Tetragonal ZnMnAs from first principles

ZnMnAs was derived from LiMnAs (P4/nmm) by replacing Li by Zn.

We optimised the atoms and lattice with plane-wave PBEsol in GPAW, keeping the symmetry. For comparison we relaxed it with the machine-learned potential SevenNet-l3i5 and r2SCAN (VASP).

Computing times, on virtual CPUs of a shared server
Method | k-points | Work | Runs | Total CPU time
r2SCAN (VASP) | 8×8×3 | 2 cells of 12 atoms, relaxed | 11 | 33 h
SevenNet-l3i5 | n/a | 3 cells of 12 atoms, relaxed, some with phonons and elastic constants | 60 | 2 min
This crystal was computed as one of a series. A total includes any relaxation, mostly from another method's geometry, and further runs for band edges, spin states, other properties or references, whose cells and meshes can differ.

The formation energy's elemental references include antiferromagnetic fcc Mn. The density of states is a broadened average over interpolated bands, and can be 20% or more from the value at the Fermi level itself. Bulk ZnMnAs was computed with one antiparallel order, which can lower its symmetry. At its relaxed geometry under PBEsol, the parallel order ends about 140 meV per magnetic atom higher, and no other order was tried.

Tetragonal, P4/nmm (No. 129, origin choice 1), with a = 4.289 Å, c = 5.346 Å
Zn 2b (0, 0, 1/2)
Mn 2a (0, 0, 0)
As 2c (1/2, 0, 0.221)

Property | PBEsol | SevenNet-l3i5 | r2SCAN
Formation energy (eV/atom) | 0.130 | 0.010 | n/a
Volume per atom (Å³) | 16.39 | 16.14 | 18.06
Bulk modulus (GPa) | n/a | 90 | n/a
Density of states within 0.4 eV of E_F (states/eV per atom) | 0.70 | n/a | 0.56

It has no band gap in PBEsol, and the states at the Fermi level are mainly Mn d.

At 0 K, SevenNet-l3i5 finds no imaginary vibration in a supercell of 48 atoms. In PBEsol it is unstable against its elements.